Relaxed structures: Ga3NP2

One point defect at a time was put into Ga3NP2: Ga-on-P antisite; Ga vacancy (next to 2 N and 2 P); Ga vacancy (next to 1 N). The perfect cell has 30 atoms. Its lattice was held, and the atoms relaxed.

Ga3NP2 (Imm2), relaxed in r2SCAN+D3(BJ):
{"group": "Imm2", "cell": {"a": 3.617, "b": 10.906, "c": 5.073}, "sites": [["Ga", "2a", 0, 0, 0.0498], ["Ga", "4d", 0, 0.3537, 0.9724], ["N", "2b", 0, 0.5, 0.7497], ["P", "4d", 0, 0.1639, 0.7529]]}

A neutral Ga-on-P antisite in Ga3NP2 (Imm2), 30-atom cell, relaxed in r2SCAN:
30
Lattice="-5.4496 5.4733 2.5472 5.4496 5.4733 -2.5472 -7.2662 0 -5.0945" pbc="T T T"
Ga -3.706 3.893 -4.982
Ga -3.657 7.097 -4.957
Ga -7.281 7.078 -4.945
Ga -7.391 3.897 -4.761
P -3.61 1.821 -3.876
N -3.683 5.498 -3.883
N 0.063 5.512 -3.88
P -7.264 1.791 -3.791
N -7.255 5.523 -3.752
P -7.298 9.166 -3.84
P -3.593 9.162 -3.832
Ga -1.814 5.457 -2.882
Ga -9.095 5.515 -2.77
Ga -5.404 5.503 -2.813
Ga 1.812 5.465 -2.836
Ga -1.811 1.475 -2.423
Ga -5.382 1.632 -2.426
Ga -1.735 9.272 -2.399
Ga -5.448 9.355 -2.409
Ga -1.813 3.585 -1.473
P -5.273 3.697 -1.289
P 1.63 3.69 -1.285
P -1.821 7.227 -1.296
P -5.459 7.258 -1.316
P 1.808 7.251 -1.292
N -1.809 10.846 -1.272
Ga -3.663 7.089 0.13
Ga -3.524 3.9 0.321
N -3.666 5.53 1.328
Ga -5.481 5.492 2.306

A neutral Ga-on-P antisite in Ga3NP2 (Imm2), 30-atom cell, relaxed in PBEsol:
30
Lattice="-5.4362 5.4652 2.542 5.4362 5.4652 -2.542 -7.2483 0 -5.0839" pbc="T T T"
Ga -3.703 3.894 -4.977
Ga -7.261 7.064 -4.934
Ga -3.652 7.09 -4.948
Ga -7.392 3.896 -4.747
P -3.595 1.83 -3.868
N -3.672 5.493 -3.872
N 0.06 5.507 -3.868
P -7.245 1.791 -3.785
P -7.281 9.15 -3.836
P -3.582 9.149 -3.824
N -7.235 5.52 -3.735
Ga -1.811 5.446 -2.89
Ga -9.073 5.512 -2.764
Ga -5.393 5.496 -2.809
Ga 1.808 5.453 -2.832
Ga -1.807 1.448 -2.416
Ga -5.366 1.635 -2.42
Ga -1.721 9.245 -2.392
Ga -5.437 9.345 -2.402
Ga -1.807 3.569 -1.485
P -5.249 3.695 -1.285
P 1.613 3.685 -1.28
P -1.819 7.201 -1.295
P 1.801 7.243 -1.299
P -5.448 7.252 -1.311
N -1.805 10.817 -1.261
Ga -3.655 7.081 0.136
Ga -3.497 3.902 0.32
N -3.657 5.527 1.334
Ga -5.465 5.484 2.3

A neutral Ga-on-P antisite in Ga3NP2 (Imm2), 30-atom cell, relaxed in r2SCAN+D3(BJ):
30
Lattice="-5.426 5.4528 2.5363 5.426 5.4528 -2.5363 -7.2347 0 -5.0726" pbc="T T T"
Ga -3.693 3.879 -4.963
Ga -7.249 7.051 -4.923
Ga -3.642 7.073 -4.934
Ga -7.368 3.882 -4.74
P -3.594 1.817 -3.86
N -3.665 5.477 -3.864
N 0.06 5.492 -3.861
P -7.233 1.785 -3.775
P -7.267 9.131 -3.826
P -3.577 9.129 -3.816
N -7.224 5.503 -3.733
Ga -1.807 5.437 -2.873
Ga 1.805 5.443 -2.825
Ga -9.056 5.496 -2.759
Ga -5.382 5.482 -2.802
Ga -1.804 1.464 -2.411
Ga -5.359 1.629 -2.415
Ga -1.723 9.234 -2.39
Ga -5.426 9.319 -2.397
Ga -1.805 3.57 -1.471
P -5.245 3.685 -1.283
P 1.617 3.677 -1.279
P -5.437 7.231 -1.31
P -1.814 7.196 -1.292
P 1.8 7.223 -1.29
N -1.802 10.801 -1.263
Ga -3.647 7.064 0.131
Ga -3.5 3.886 0.32
N -3.649 5.511 1.326
Ga -5.456 5.471 2.295

A neutral Ga vacancy (next to 2 N and 2 P) in Ga3NP2 (Imm2), 30-atom cell, relaxed in r2SCAN:
29
Lattice="-5.4496 5.4733 2.5472 5.4496 5.4733 -2.5472 -7.2662 0 -5.0945" pbc="T T T"
Ga -7.311 3.933 -4.864
Ga -7.34 7.046 -4.923
Ga -3.654 7.041 -4.905
Ga -3.629 3.904 -4.842
N -7.687 5.503 -3.912
N -3.298 5.488 -3.914
P -7.291 1.84 -3.804
P -3.605 1.796 -3.761
N 0.075 5.283 -3.823
P -7.288 9.084 -3.805
P -3.622 9.115 -3.81
N 3.608 5.477 -3.715
Ga -9.209 5.451 -2.782
Ga -1.75 5.466 -2.821
Ga 1.835 5.45 -2.752
Ga -5.454 1.184 -2.608
Ga -1.712 9.479 -2.466
Ga -5.441 9.057 -2.394
Ga -1.824 1.616 -2.258
P -5.478 4.624 -1.521
P -1.801 7.358 -1.382
P -1.849 3.699 -1.255
P 1.742 7.315 -1.308
P 1.804 3.709 -1.195
P -5.467 6.869 -1.146
Ga -3.774 3.993 0.09
Ga -3.601 7.121 0.21
N -3.696 5.51 1.341
Ga -5.476 5.466 2.358

A neutral Ga vacancy (next to 2 N and 2 P) in Ga3NP2 (Imm2), 30-atom cell, relaxed in PBEsol:
29
Lattice="-5.4362 5.4652 2.542 5.4362 5.4652 -2.542 -7.2483 0 -5.0839" pbc="T T T"
Ga -7.321 7.033 -4.907
Ga -3.655 7.027 -4.887
Ga -7.291 3.929 -4.844
Ga -3.622 3.9 -4.825
N -7.649 5.496 -3.876
N -3.315 5.479 -3.876
P -7.281 1.837 -3.793
P -3.59 1.793 -3.756
N 0.076 5.27 -3.807
P -7.272 9.074 -3.796
P -3.609 9.101 -3.801
N 3.606 5.465 -3.708
Ga -9.196 5.438 -2.777
Ga -1.741 5.458 -2.812
Ga 1.833 5.441 -2.748
Ga -5.441 1.182 -2.6
Ga -1.688 9.469 -2.476
Ga -5.427 9.041 -2.381
Ga -1.812 1.613 -2.251
P -5.464 4.623 -1.57
P -1.792 7.354 -1.383
P 1.735 7.309 -1.308
P -1.844 3.695 -1.246
P 1.798 3.699 -1.192
P -5.453 6.858 -1.159
Ga -3.784 3.987 0.076
Ga -3.591 7.11 0.201
N -3.693 5.5 1.331
Ga -5.46 5.458 2.35

A neutral Ga vacancy (next to 2 N and 2 P) in Ga3NP2 (Imm2), 30-atom cell, relaxed in r2SCAN+D3(BJ):
29
Lattice="-5.426 5.4528 2.5363 5.426 5.4528 -2.5363 -7.2347 0 -5.0726" pbc="T T T"
Ga -7.304 7.021 -4.897
Ga -3.645 7.016 -4.881
Ga -7.275 3.92 -4.835
Ga -3.618 3.891 -4.816
N -7.641 5.486 -3.879
N -3.299 5.47 -3.883
P -7.262 1.834 -3.785
N 0.074 5.261 -3.802
P -7.259 9.054 -3.786
P -3.608 9.083 -3.793
P -3.59 1.792 -3.742
N 3.597 5.454 -3.701
Ga -9.172 5.432 -2.768
Ga -1.743 5.445 -2.806
Ga 1.828 5.428 -2.743
Ga -5.433 1.187 -2.588
Ga -1.698 9.44 -2.463
Ga -5.419 9.02 -2.38
Ga -1.81 1.61 -2.252
P -5.453 4.597 -1.537
P -1.789 7.332 -1.377
P 1.733 7.29 -1.307
P -1.836 3.685 -1.248
P 1.794 3.692 -1.192
P -5.442 6.836 -1.158
Ga -3.761 3.974 0.082
Ga -3.587 7.093 0.201
N -3.682 5.488 1.331
Ga -5.451 5.446 2.348

A neutral Ga vacancy (next to 1 N) in Ga3NP2 (Imm2), 30-atom cell, spin-polarized, relaxed in r2SCAN (doubtful: the result may have an error that comes from the set-up or the analysis):
29
Lattice="-5.4496 5.4733 2.5472 5.4496 5.4733 -2.5472 -7.2662 0 -5.0945" pbc="T T T"
Ga -3.589 7.037 -4.969
Ga -7.272 7.068 -4.971
Ga -3.841 3.856 -4.92
P -7.26 1.815 -3.894
N -0.032 5.472 -3.869
P -3.627 9.145 -3.86
P -7.425 9.18 -3.852
P -3.64 1.811 -3.792
N -3.654 5.44 -3.811
N -7.251 5.665 -3.713
Ga -1.787 5.417 -2.792
Ga 1.744 5.432 -2.815
Ga -8.984 5.494 -2.809
Ga -5.511 5.453 -2.833
Ga -5.484 1.617 -2.424
Ga -1.767 1.627 -2.394
Ga -5.511 9.332 -2.448
Ga -1.773 9.34 -2.419
P -5.31 3.685 -1.273
P -5.451 7.237 -1.34
P 1.847 7.248 -1.301
P -1.841 7.267 -1.283
N -1.838 10.936 -1.283
P -1.27 3.647 -1.217
P 1.285 3.653 -1.232
Ga -3.683 7.094 0.143
Ga -3.412 3.868 0.18
N -3.576 5.48 1.269
Ga -5.444 5.482 2.277

A neutral Ga vacancy (next to 1 N) in Ga3NP2 (Imm2), 30-atom cell, spin-polarized, relaxed in PBEsol (doubtful: the result may have an error that comes from the set-up or the analysis):
29
Lattice="-5.4362 5.4652 2.542 5.4362 5.4652 -2.542 -7.2483 0 -5.0839" pbc="T T T"
Ga -3.556 7.022 -4.976
Ga -7.251 7.052 -4.962
Ga -3.837 3.846 -4.92
P -7.242 1.898 -3.948
N -0.046 5.461 -3.862
P -3.618 9.121 -3.854
P -7.41 9.161 -3.852
P -3.632 1.805 -3.784
N -3.636 5.432 -3.806
N 3.596 5.452 -3.811
N -7.226 5.642 -3.708
Ga -5.488 5.439 -2.835
Ga -1.791 5.393 -2.78
Ga 1.736 5.415 -2.811
Ga -8.959 5.478 -2.806
Ga -5.495 1.611 -2.433
Ga -1.769 1.629 -2.37
Ga -5.504 9.312 -2.443
Ga -1.766 9.329 -2.411
P -5.291 3.674 -1.273
P -5.441 7.224 -1.329
P 1.846 7.234 -1.303
P -1.839 7.255 -1.283
P -1.252 3.637 -1.18
P 1.266 3.646 -1.204
Ga -3.399 3.864 0.181
Ga -3.67 7.09 0.158
N -3.561 5.473 1.276
Ga -5.428 5.49 2.284

A neutral Ga vacancy (next to 1 N) in Ga3NP2 (Imm2), 30-atom cell, spin-polarized, relaxed in r2SCAN+D3(BJ) (doubtful: the result may have an error that comes from the set-up or the analysis):
29
Lattice="-5.426 5.4528 2.5363 5.426 5.4528 -2.5363 -7.2347 0 -5.0726" pbc="T T T"
Ga -7.24 7.04 -4.951
Ga -3.831 3.839 -4.903
Ga -3.57 7.011 -4.948
P -7.229 1.823 -3.887
N -0.035 5.451 -3.851
P -3.623 1.803 -3.777
N -3.635 5.418 -3.792
N 3.593 5.443 -3.809
P -7.397 9.146 -3.837
P -3.612 9.109 -3.844
N -7.218 5.631 -3.704
Ga -5.486 5.429 -2.824
Ga -1.783 5.394 -2.778
Ga 1.737 5.411 -2.804
Ga -8.944 5.471 -2.8
Ga -5.463 1.613 -2.414
Ga -1.761 1.625 -2.378
Ga -5.49 9.295 -2.438
Ga -1.764 9.305 -2.408
P -5.282 3.671 -1.266
P -5.43 7.209 -1.334
P -1.834 7.24 -1.279
P 1.84 7.22 -1.297
P -1.259 3.636 -1.202
P 1.274 3.642 -1.219
Ga -3.666 7.072 0.146
Ga -3.391 3.853 0.18
N -3.56 5.461 1.266
Ga -5.418 5.464 2.266
